Na4AgCl3Br2 (Immm)

This crystal was built from Na4AgF3Br2 (Immm; itself made from NaF by substitution) by replacing F by Cl.

Method
The DFT code relaxed the cell in PBEsol, with the DFT code's soft PAW datasets, plane waves to 420 eV, Gaussian smearing of 0.02 eV. That geometry also served for the hybrid B3LYP. A copy was also relaxed with the machine-learned potential PET-MAD-S 1.6 and r2SCAN.

The formation energy's elemental references include the Br2 molecule.

Properties
Band gap (eV): PBEsol gives 2.62, B3LYP gives 4.60, r2SCAN gives 3.39
Formation energy (eV/atom): PBEsol gives −1.487, PET-MAD-S 1.6 gives −1.731, r2SCAN gives −1.717
Volume per atom (Å³): PBEsol gives 23.10, PET-MAD-S 1.6 gives 23.56, r2SCAN gives 23.51
Mean static permittivity: PBEsol gives 8.8
Bulk modulus (GPa): PBEsol gives 28, PET-MAD-S 1.6 gives 29
Harmonic-mean electron mass (m_e): PBEsol gives 0.372, r2SCAN gives 0.427
Mean electronic permittivity: PBEsol gives 3.15

In PBEsol the gap is indirect; the valence edge is mainly Ag d and Cl p.

Stability
At 0 K, PBEsol finds no imaginary vibration at the zone centre.

Structure
The crystal is orthorhombic (Immm). Its primitive cell in extended XYZ format, in Å:
10
Lattice="0 -4.0289 0 5.7201 0 0 -2.8601 2.0144 10.0224" pbc="T T T"
Cl 0 -2.014 1.843
Cl 2.86 0 0
Cl 2.86 0 8.18
Na 2.86 -2.014 6.178
Na 0 0 3.844
Na 2.86 -2.014 1.873
Na 0 0 8.15
Br 0 -2.014 6.027
Br 2.86 0 3.995
Ag 0 0 0

Ag has 6 Cl at 2.73 to 2.86 Å.

Computing times, on virtual CPUs of a shared Intel Xeon (Granite Rapids) server
Method | k-points | One run
PBEsol | 6×6×6 | 83 s on 1 CPU
r2SCAN | 6×6×6 | 46 s on 1 CPU
B3LYP | 4×4×4 | 3.9 min on 2 CPUs
PET-MAD-S 1.6 | n/a | under 1 s on 1 CPU
One run is the wall time to compute the 10-atom cell from scratch, at fixed geometry with those k-points, plus any analysis of its bands, orbitals and charges, which differs between methods.